Relaxed structures: PtCoO2

Biaxial strain was applied to PtCoO2 in the (0001) plane. Positive strain is tensile. The atoms and the rest of the lattice relaxed, so that the only stress is the imposed one.

PtCoO2 (R-3m), relaxed in vdW-DF-cx (VASP):
{"group": "R-3m", "cell": {"a": 2.816, "c": 17.801}, "sites": [["Co", "3a", 0, 0, 0], ["O", "6c", 0, 0, 0.3879], ["Pt", "3b", 0, 0, 0.5]]}

PtCoO2 (R-3m), relaxed in SCAN (VASP):
{"group": "R-3m", "cell": {"a": 2.81, "c": 17.775}, "sites": [["Co", "3a", 0, 0, 0], ["O", "6c", 0, 0, 0.388], ["Pt", "3b", 0, 0, 0.5]]}

PtCoO2 (R-3m), relaxed in vdW-DF-C09 (SIESTA):
{"group": "R-3m", "cell": {"a": 2.812, "c": 17.836}, "sites": [["Co", "3a", 0, 0, 0], ["O", "6c", 0, 0, 0.3881], ["Pt", "3b", 0, 0, 0.5]]}

PtCoO2 (R-3m), -1.2% biaxial strain in the (0001) plane, relaxed in r2SCAN (our DFT code):
{"group": "R-3m", "cell": {"a": 2.789, "c": 17.88}, "sites": [["Co", "3a", 0, 0, 0], ["O", "6c", 0, 0, 0.3882], ["Pt", "3b", 0, 0, 0.5]]}

PtCoO2 (R-3m), -1.2% biaxial strain in the (0001) plane, relaxed in PBEsol (our DFT code):
{"group": "R-3m", "cell": {"a": 2.777, "c": 17.809}, "sites": [["Co", "3a", 0, 0, 0], ["O", "6c", 0, 0, 0.3883], ["Pt", "3b", 0, 0, 0.5]]}

PtCoO2 (R-3m), -1.2% biaxial strain in the (0001) plane, relaxed in vdW-DF-cx (VASP):
{"group": "R-3m", "cell": {"a": 2.782, "c": 17.914}, "sites": [["Co", "3a", 0, 0, 0], ["O", "6c", 0, 0, 0.3884], ["Pt", "3b", 0, 0, 0.5]]}

PtCoO2 (R-3m), -1.2% biaxial strain in the (0001) plane, relaxed in SCAN (VASP):
{"group": "R-3m", "cell": {"a": 2.777, "c": 17.872}, "sites": [["Co", "3a", 0, 0, 0], ["O", "6c", 0, 0, 0.3885], ["Pt", "3b", 0, 0, 0.5]]}

PtCoO2 (R-3m), -1.2% biaxial strain in the (0001) plane, relaxed in HSE06 (our DFT code):
{"group": "R-3m", "cell": {"a": 2.785, "c": 17.781}, "sites": [["Co", "3a", 0, 0, 0], ["O", "6c", 0, 0, 0.3879], ["Pt", "3b", 0, 0, 0.5]]}

PtCoO2 (R-3m), +1.2% biaxial strain in the (0001) plane, relaxed in r2SCAN (our DFT code):
{"group": "R-3m", "cell": {"a": 2.857, "c": 17.693}, "sites": [["Co", "3a", 0, 0, 0], ["O", "6c", 0, 0, 0.3872], ["Pt", "3b", 0, 0, 0.5]]}

PtCoO2 (R-3m), +1.2% biaxial strain in the (0001) plane, relaxed in PBEsol (our DFT code):
{"group": "R-3m", "cell": {"a": 2.845, "c": 17.585}, "sites": [["Co", "3a", 0, 0, 0], ["O", "6c", 0, 0, 0.3872], ["Pt", "3b", 0, 0, 0.5]]}

PtCoO2 (R-3m), +1.2% biaxial strain in the (0001) plane, relaxed in vdW-DF-cx (VASP):
{"group": "R-3m", "cell": {"a": 2.849, "c": 17.693}, "sites": [["Co", "3a", 0, 0, 0], ["O", "6c", 0, 0, 0.3873], ["Pt", "3b", 0, 0, 0.5]]}

PtCoO2 (R-3m), +1.2% biaxial strain in the (0001) plane, relaxed in SCAN (VASP):
{"group": "R-3m", "cell": {"a": 2.844, "c": 17.686}, "sites": [["Co", "3a", 0, 0, 0], ["O", "6c", 0, 0, 0.3875], ["Pt", "3b", 0, 0, 0.5]]}

PtCoO2 (R-3m), +1.2% biaxial strain in the (0001) plane, relaxed in HSE06 (our DFT code):
{"group": "R-3m", "cell": {"a": 2.853, "c": 17.613}, "sites": [["Co", "3a", 0, 0, 0], ["O", "6c", 0, 0, 0.3869], ["Pt", "3b", 0, 0, 0.5]]}

PtCoO2 (R-3m), +2.4% biaxial strain in the (0001) plane, relaxed in r2SCAN (our DFT code):
{"group": "R-3m", "cell": {"a": 2.891, "c": 17.603}, "sites": [["Co", "3a", 0, 0, 0], ["O", "6c", 0, 0, 0.3867], ["Pt", "3b", 0, 0, 0.5]]}

PtCoO2 (R-3m), +2.4% biaxial strain in the (0001) plane, relaxed in PBEsol (our DFT code):
{"group": "R-3m", "cell": {"a": 2.878, "c": 17.48}, "sites": [["Co", "3a", 0, 0, 0], ["O", "6c", 0, 0, 0.3867], ["Pt", "3b", 0, 0, 0.5]]}

PtCoO2 (R-3m), +2.4% biaxial strain in the (0001) plane, relaxed in vdW-DF-cx (VASP):
{"group": "R-3m", "cell": {"a": 2.883, "c": 17.59}, "sites": [["Co", "3a", 0, 0, 0], ["O", "6c", 0, 0, 0.3868], ["Pt", "3b", 0, 0, 0.5]]}

PtCoO2 (R-3m), +2.4% biaxial strain in the (0001) plane, relaxed in SCAN (VASP):
{"group": "R-3m", "cell": {"a": 2.878, "c": 17.6}, "sites": [["Co", "3a", 0, 0, 0], ["O", "6c", 0, 0, 0.3871], ["Pt", "3b", 0, 0, 0.5]]}

PtCoO2 (R-3m), +2.4% biaxial strain in the (0001) plane, relaxed in HSE06 (our DFT code):
{"group": "R-3m", "cell": {"a": 2.886, "c": 17.531}, "sites": [["Co", "3a", 0, 0, 0], ["O", "6c", 0, 0, 0.3865], ["Pt", "3b", 0, 0, 0.5]]}

PtCoO2 (R-3m), +2.4% biaxial strain in the (0001) plane, relaxed in vdW-DF-C09 (SIESTA):
{"group": "R-3m", "cell": {"a": 2.88, "c": 17.614}, "sites": [["Co", "3a", 0, 0, 0], ["O", "6c", 0, 0, 0.387], ["Pt", "3b", 0, 0, 0.5]]}

PtCoO2 (R-3m), +2.4% biaxial strain in the (0001) plane, other dimensions held, relaxed in r2SCAN (our DFT code):
{"group": "R-3m", "cell": {"a": 2.891, "c": 17.785}, "sites": [["Co", "3a", 0, 0, 0], ["O", "6c", 0, 0, 0.387], ["Pt", "3b", 0, 0, 0.5]]}

PtCoO2 (R-3m), +2.4% biaxial strain in the (0001) plane, other dimensions held, relaxed in PBEsol (our DFT code):
{"group": "R-3m", "cell": {"a": 2.878, "c": 17.694}, "sites": [["Co", "3a", 0, 0, 0], ["O", "6c", 0, 0, 0.387], ["Pt", "3b", 0, 0, 0.5]]}

PtCoO2 (R-3m), +2.4% biaxial strain in the (0001) plane, other dimensions held, relaxed in vdW-DF-cx (VASP):
{"group": "R-3m", "cell": {"a": 2.883, "c": 17.801}, "sites": [["Co", "3a", 0, 0, 0], ["O", "6c", 0, 0, 0.3871], ["Pt", "3b", 0, 0, 0.5]]}

PtCoO2 (R-3m), +2.4% biaxial strain in the (0001) plane, other dimensions held, relaxed in SCAN (VASP):
{"group": "R-3m", "cell": {"a": 2.878, "c": 17.776}, "sites": [["Co", "3a", 0, 0, 0], ["O", "6c", 0, 0, 0.3873], ["Pt", "3b", 0, 0, 0.5]]}

PtCoO2 (R-3m), +2.4% biaxial strain in the (0001) plane, other dimensions held, relaxed in HSE06 (our DFT code):
{"group": "R-3m", "cell": {"a": 2.886, "c": 17.695}, "sites": [["Co", "3a", 0, 0, 0], ["O", "6c", 0, 0, 0.3867], ["Pt", "3b", 0, 0, 0.5]]}
